Relaxed structures: OsSn2

A uniaxial stress strained OsSn2 along [100]. Positive strain is tensile. The atoms and the rest of the lattice relaxed, so that the only stress is the imposed one.

OsSn2 (I4/mcm), relaxed in r2SCAN (VASP):
{"group": "I4/mcm", "cell": {"a": 6.424, "c": 5.754}, "sites": [["Os", "4a", 0, 0, 0.25], ["Sn", "8h", 0.16, 0.34, 0.5]]}

OsSn2 (I4/mcm), relaxed in PBEsol (VASP):
{"group": "I4/mcm", "cell": {"a": 6.408, "c": 5.688}, "sites": [["Os", "4a", 0, 0, 0.25], ["Sn", "8h", 0.1596, 0.3404, 0]]}

OsSn2 (I4/mcm), -3% uniaxial strain along [100], relaxed in r2SCAN (VASP):
{"group": "Ibam", "cell": {"a": 6.231, "b": 6.462, "c": 5.818}, "sites": [["Os", "4a", 0, 0, 0.25], ["Sn", "8j", 0.159, 0.3383, 0.5]]}

OsSn2 (I4/mcm), -3% uniaxial strain along [100], relaxed in PBEsol (VASP):
{"group": "Ibam", "cell": {"a": 6.215, "b": 6.445, "c": 5.756}, "sites": [["Os", "4a", 0, 0, 0.25], ["Sn", "8j", 0.1584, 0.3384, 0.5]]}

OsSn2 (I4/mcm), -1.5% uniaxial strain along [100], relaxed in r2SCAN (VASP):
{"group": "C2/m", "cell": {"a": 9.029, "b": 5.786, "c": 6.328, "beta": 134.49}, "sites": [["Os", "4g", 0, 0.2501, 0], ["Sn", "4i", 0.1608, 0, 0.8204], ["Sn", "4i", 0.1609, 0.5, 0.5013]]}

OsSn2 (I4/mcm), -1.5% uniaxial strain along [100], relaxed in PBEsol (VASP):
{"group": "C2/m", "cell": {"a": 9.005, "b": 5.723, "c": 6.312, "beta": 134.49}, "sites": [["Os", "4g", 0, 0.2506, 0], ["Sn", "4i", 0.1603, 0, 0.8196], ["Sn", "4i", 0.1609, 0.5, 0.5021]]}

OsSn2 (I4/mcm), +1.5% uniaxial strain along [100], relaxed in r2SCAN (VASP):
{"group": "C2/m", "cell": {"a": 9.146, "b": 5.717, "c": 6.413, "beta": 134.52}, "sites": [["Os", "4g", 0, 0.2503, 0], ["Sn", "4i", 0.1602, 0, 0.8195], ["Sn", "4i", 0.1604, 0.5, 0.5014]]}

OsSn2 (I4/mcm), +1.5% uniaxial strain along [100], relaxed in PBEsol (VASP):
{"group": "C2/m", "cell": {"a": 9.125, "b": 5.647, "c": 6.401, "beta": 134.54}, "sites": [["Os", "4g", 0, 0.2501, 0], ["Sn", "4i", 0.16, 0, 0.8187], ["Sn", "4i", 0.16, 0.5, 0.5013]]}

OsSn2 (I4/mcm), +3% uniaxial strain along [100], relaxed in r2SCAN (VASP) (doubtful):
{"group": "C2/m", "cell": {"a": 9.212, "b": 5.672, "c": 6.41, "beta": 134.09}, "sites": [["Os", "4g", 0, 0.2503, 0], ["Sn", "4i", 0.1603, 0, 0.8189], ["Sn", "4i", 0.1606, 0.5, 0.5024]]}

OsSn2 (I4/mcm), +3% uniaxial strain along [100], relaxed in PBEsol (VASP) (doubtful: the cell's symmetry or starting geometry may have kept it from a lower structure):
{"group": "C2/m", "cell": {"a": 9.192, "b": 5.602, "c": 6.398, "beta": 134.11}, "sites": [["Os", "4g", 0, 0.2501, 0], ["Sn", "4i", 0.1602, 0, 0.818], ["Sn", "4i", 0.1603, 0.5, 0.5025]]}

OsSn2 (I4/mcm), +3% uniaxial strain along [100], other dimensions held, relaxed in r2SCAN (VASP):
{"group": "Ibam", "cell": {"a": 6.424, "b": 6.617, "c": 5.754}, "sites": [["Os", "4a", 0, 0, 0.25], ["Sn", "8j", 0.1594, 0.3391, 0]]}

OsSn2 (I4/mcm), +3% uniaxial strain along [100], other dimensions held, relaxed in PBEsol (VASP):
{"group": "Ibam", "cell": {"a": 6.408, "b": 6.6, "c": 5.688}, "sites": [["Os", "4a", 0, 0, 0.25], ["Sn", "8j", 0.1588, 0.3392, 0.5]]}
